Relaxed structures: NiSe

In NiSe, every Ni atom was replaced by V or Pd. Each began in the structure of NiSe, and the atoms and the lattice relaxed within its symmetry.

VSe (P63/mmc), held on the lattice of NiSe, spin-polarized, relaxed in PBEsol:
{"group": "P6_3/mmc", "cell": {"a": 3.651, "c": 5.098}, "sites": [["Se", "2c", "1/3", "2/3", 0.25], ["V", "2a", 0, 0, 0]]}

VSe (P63/mmc), held on the lattice of NiSe, spin-polarized, relaxed in r2SCAN (doubtful):
{"group": "P6_3/mmc", "cell": {"a": 3.654, "c": 5.257}, "sites": [["Se", "2c", "1/3", "2/3", 0.25], ["V", "2a", 0, 0, 0]]}
